Relaxed structures: GaAlNSb

In GaAlNSb, every Ga atom was replaced by B or In. Each began in the structure of GaAlNSb, and the atoms and the lattice relaxed within its symmetry.

GaAlNSb (Pmm2), unstable to distortion according to a learned potential, relaxed in PBEsol (VASP):
{"group": "Pmm2", "cell": {"a": 3.136, "b": 4.033, "c": 5.82}, "sites": [["Al", "1d", 0.5, 0.5, 0.5878], ["Ga", "1a", 0, 0, 0.8694], ["N", "1b", 0, 0.5, 0.7608], ["Sb", "1c", 0.5, 0, 0.2819]]}

BAlNSb (Pmm2), unstable to distortion according to a learned potential, relaxed in PBEsol (VASP):
{"group": "Pmm2", "cell": {"a": 2.762, "b": 3.754, "c": 5.59}, "sites": [["Al", "1d", 0.5, 0.5, 0.3516], ["B", "1a", 0, 0, 0.0961], ["N", "1c", 0.5, 0, 0.2277], ["Sb", "1b", 0, 0.5, 0.8246]]}

InAlNSb (Pmm2), unstable to distortion according to a learned potential, relaxed in PBEsol (VASP):
{"group": "Pmm2", "cell": {"a": 3.182, "b": 4.302, "c": 6.035}, "sites": [["Al", "1d", 0.5, 0.5, 0.5804], ["In", "1a", 0, 0, 0.8735], ["N", "1b", 0, 0.5, 0.7396], ["Sb", "1c", 0.5, 0, 0.3066]]}

InAlNSb (Pmm2), held on the lattice of GaAlNSb, relaxed in PBEsol (VASP):
{"group": "Pmm2", "cell": {"a": 3.137, "b": 4.033, "c": 5.821}, "sites": [["Al", "1d", 0.5, 0.5, 0.5769], ["In", "1a", 0, 0, 0.8833], ["N", "1b", 0, 0.5, 0.742], ["Sb", "1c", 0.5, 0, 0.2979]]}
